Relaxed structures: CaInVF6

In CaInVF6, every V atom was replaced by Cr, Mn or Fe. Each began in the structure of CaInVF6, and the atoms and the lattice relaxed within its symmetry.

CaInVF6 (P312), spin-polarized, relaxed in r2SCANh:
{"group": "P312", "cell": {"a": 5.7, "c": 5.678}, "sites": [["Ca", "1a", 0, 0, 0], ["F", "6l", 0.3739, 0.0582, 0.8107], ["In", "1d", "1/3", "2/3", 0.5], ["V", "1e", "2/3", "1/3", 0]]}

CaInVF6 (P312), spin-polarized, relaxed in HSE06:
{"group": "P312", "cell": {"a": 5.726, "c": 5.839}, "sites": [["Ca", "1a", 0, 0, 0], ["F", "6l", 0.3745, 0.06, 0.815], ["In", "1d", "1/3", "2/3", 0.5], ["V", "1e", "2/3", "1/3", 0]]}

CaInCrF6 (P312), spin-polarized, relaxed in r2SCAN:
{"group": "P312", "cell": {"a": 5.661, "c": 5.662}, "sites": [["Ca", "1a", 0, 0, 0], ["Cr", "1e", "2/3", "1/3", 0], ["F", "6l", 0.3776, 0.0609, 0.8102], ["In", "1d", "1/3", "2/3", 0.5]]}

CaInCrF6 (P312), spin-polarized, relaxed in HSE06:
{"group": "P312", "cell": {"a": 5.685, "c": 5.846}, "sites": [["Ca", "1a", 0, 0, 0], ["Cr", "1e", "2/3", "1/3", 0], ["F", "6l", 0.3783, 0.063, 0.8165], ["In", "1d", "1/3", "2/3", 0.5]]}

CaInFeF6 (P312), spin-polarized, relaxed in r2SCAN:
{"group": "P312", "cell": {"a": 5.72, "c": 5.542}, "sites": [["Ca", "1a", 0, 0, 0], ["F", "6l", 0.3728, 0.0636, 0.8032], ["Fe", "1e", "2/3", "1/3", 0], ["In", "1d", "1/3", "2/3", 0.5]]}

CaInFeF6 (P312), spin-polarized, relaxed in r2SCANh:
{"group": "P312", "cell": {"a": 5.713, "c": 5.601}, "sites": [["Ca", "1a", 0, 0, 0], ["F", "6l", 0.3734, 0.0642, 0.8063], ["Fe", "1e", "2/3", "1/3", 0], ["In", "1d", "1/3", "2/3", 0.5]]}

CaInFeF6 (P312), spin-polarized, relaxed in HSE06:
{"group": "P312", "cell": {"a": 5.741, "c": 5.796}, "sites": [["Ca", "1a", 0, 0, 0], ["F", "6l", 0.3736, 0.0654, 0.8122], ["Fe", "1e", "2/3", "1/3", 0], ["In", "1d", "1/3", "2/3", 0.5]]}

CaInCrF6 (P312), held on the lattice of CaInVF6, spin-polarized, relaxed in PBEsol (doubtful):
{"group": "P312", "cell": {"a": 5.677, "c": 5.609}, "sites": [["Ca", "1a", 0, 0, 0], ["Cr", "1e", "2/3", "1/3", 0], ["F", "6l", 0.3775, 0.0617, 0.8095], ["In", "1d", "1/3", "2/3", 0.5]]}

CaInCrF6 (P312), held on the lattice of CaInVF6, spin-polarized, relaxed in r2SCAN:
{"group": "P312", "cell": {"a": 5.703, "c": 5.655}, "sites": [["Ca", "1a", 0, 0, 0], ["Cr", "1e", "2/3", "1/3", 0], ["F", "6l", 0.3779, 0.0624, 0.8109], ["In", "1d", "1/3", "2/3", 0.5]]}

CaInCrF6 (P312), held on the lattice of CaInVF6, spin-polarized, relaxed in HSE06:
{"group": "P312", "cell": {"a": 5.726, "c": 5.842}, "sites": [["Ca", "1a", 0, 0, 0], ["Cr", "1e", "2/3", "1/3", 0], ["F", "6l", 0.3786, 0.0646, 0.8171], ["In", "1d", "1/3", "2/3", 0.5]]}
